Computed properties of ScCu5Sb (P4/mmm)

ScCu5Sb was derived from ScPd5Sb (P4/mmm) by replacing Pd by Cu.

How was it computed?
Our DFT code relaxed the cell in r2SCAN, with our DFT code's soft PAW datasets, plane waves to 500 eV, Gaussian smearing of 0.1 eV. A copy was also relaxed with the hybrid HSE06 (our DFT code), PBEsol+SOC (our DFT code) and the machine-learned potential PET-MAD-S 1.6.

Computing times, on virtual CPUs of a shared AMD EPYC server
Method | k-points | One run
r2SCAN (our DFT code) | 9×9×5 | 37 s on 1 CPU
r2SCAN (VASP) | 9×9×5 | not given
PBEsol+SOC (our DFT code) | 9×9×5 | 58 s on 1 CPU
MS-PBEl (VASP) | 9×9×5 | not given
HSE06 (our DFT code) | 7×7×4 | 39 s on 4 CPUs
PET-MAD-S 1.6 | n/a | under 1 s on 1 CPU
One run is the wall time to compute the 7-atom cell from scratch, at fixed geometry with those k-points, plus any analysis of its bands, orbitals and charges, which differs between methods.

HSE06 tends to make a metal's bands too wide and its moments too large, so a GGA is often nearer to measurement. The density of states is a broadened average over interpolated bands, and can be 20% or more from the value at the Fermi level itself.

What does the calculation predict?
Formation energy (eV/atom): r2SCAN gives 0.070, HSE06 gives 0.063, PBEsol+SOC gives 0.059, PET-MAD-S 1.6 gives 0.054
Volume per atom (Å³): r2SCAN gives 15.67, HSE06 gives 16.20, PBEsol+SOC gives 15.35, PET-MAD-S 1.6 gives 15.69
Density of states at E_F (states/eV per atom): r2SCAN gives 0.45, HSE06 gives 0.39, PBEsol+SOC gives 0.47

It has no band gap in r2SCAN. It has none in HSE06 either.

What is known of its stability?
At 0 K, PET-MAD-S 1.6 finds almost no stiffness against one strain. In r2SCAN it is unstable against its elements.

Where are the atoms?
data_ScCu5Sb
_symmetry_space_group_name_H-M 'P4/mmm'
_symmetry_Int_Tables_number 123
_cell_length_a 3.73
_cell_length_b 3.73
_cell_length_c 7.884
_cell_angle_alpha 90
_cell_angle_beta 90
_cell_angle_gamma 90
loop_
_atom_site_label
_atom_site_fract_x
_atom_site_fract_y
_atom_site_fract_z
Sc1 0 0 0
Cu1 0.5 0.5 0
Cu2 0 0.5 0.2501
Sb1 0.5 0.5 0.5